Relaxed structures: LaSn3

One point defect at a time was put into LaSn3: Sn vacancy; La vacancy; La interstitial. The perfect cell has 32 atoms. Its lattice was held, and the atoms relaxed.

A neutral La interstitial in LaSn3 (Pm-3m), 32-atom cell, relaxed in PBEsol:
{"group": "Pm-3m", "cell": {"a": 9.463}, "sites": [["La", "1a", 0, 0, 0], ["La", "8g", 0.25, 0.25, 0.25], ["Sn", "6e", 0, 0, 0.3172], ["Sn", "6f", 0.2567, 0.5, 0.5], ["Sn", "12h", 0, 0.2632, 0.5]]}
